LaCoRh (Imma)

This crystal was derived from LaIrRh (Imma) by replacing Ir by Co.

How was it computed?
r2SCAN: meta-GGA DFT, gave the structure
HISS: hybrid DFT, relaxed for itself
PBEsol: plane-wave DFT, relaxed for itself

Computing times, on virtual CPUs of a shared Intel Xeon server
Method | k-points | One run
r2SCAN | 9×9×9 | 1.8 min on 4 CPUs
PBEsol | 9×9×9 | 3.9 min on 6 CPUs
r2SCAN (second run) | 9×9×9 | 1.8 min on 4 CPUs
HISS | 7×7×7 | 4.1 min on 8 CPUs
PBEsol+DMFT (w2dynamics) | 8×8×8 | not given
One run is the wall time to compute the 6-atom cell from scratch, at fixed geometry with those k-points, plus any analysis of its bands, orbitals and charges, which differs between methods. DMFT's k-points and times are for primitive cells, which can have fewer atoms, and one run covers its bands and all the iterations of its loop.

r2SCAN tends to overstate a metal's moments. HISS tends to make a metal's bands too wide and its moments too large, so a GGA is often nearer to measurement. HISS is a doubly range-separated hybrid on PBE, with exact exchange only at middle range. The density of states is a broadened average over interpolated bands, and can be 20% or more from the value at the Fermi level itself. Bulk LaCoRh was computed with parallel spins. At its relaxed geometry under PBEsol, one antiparallel start ends about 15 meV per magnetic atom lower, so the moment, gap and stability given are not the ground state's. That test may not hold for r2SCAN, which finds much larger moments.

Where are the atoms?
The crystal is orthorhombic (Imma). Its primitive cell in extended XYZ format, in Å:
6
Lattice="-2.504 2.8842 3.7362 2.504 -2.8842 3.7362 2.504 2.8842 -3.7362" pbc="T T T"
Rh 0 2.884 0
Rh 0 0 0
La 2.504 1.442 0.865
La 0 1.442 2.872
Co 1.252 -1.442 1.868
Co 1.252 1.442 -1.868

What does the calculation predict?
Property | r2SCAN | HISS | PBEsol
Formation energy (eV/atom) | −0.386 | n/a | −0.376
Spin moment per atom (μB) | 0.50 | 0.63 | 0.19
Volume per atom (Å³) | 17.99 | n/a | 16.81
Bulk modulus (GPa) | n/a | n/a | 131
Density of states at E_F (states/eV per atom) | 0.58 | 0.35 | 0.98
Shear modulus (GPa) | n/a | n/a | 33

It has no band gap in r2SCAN, and the states at the Fermi level are mainly Co d and Rh d. It has none in HISS either. Dynamical mean-field theory (PBEsol+DMFT in w2dynamics; U = 7.3 eV and J = 0.88 eV on Co d; U = 4.5 eV and J = 0.67 eV on Rh d; no 4f states) describes the paramagnet at 600 K. Such results depend on U and J. The paramagnet is a Fermi liquid. It has a mass enhancement of 2.3 and unscreened d moments of up to 0.9 μB.

What is known of its stability?
At 0 K, r2SCAN finds no imaginary vibration at the zone centre.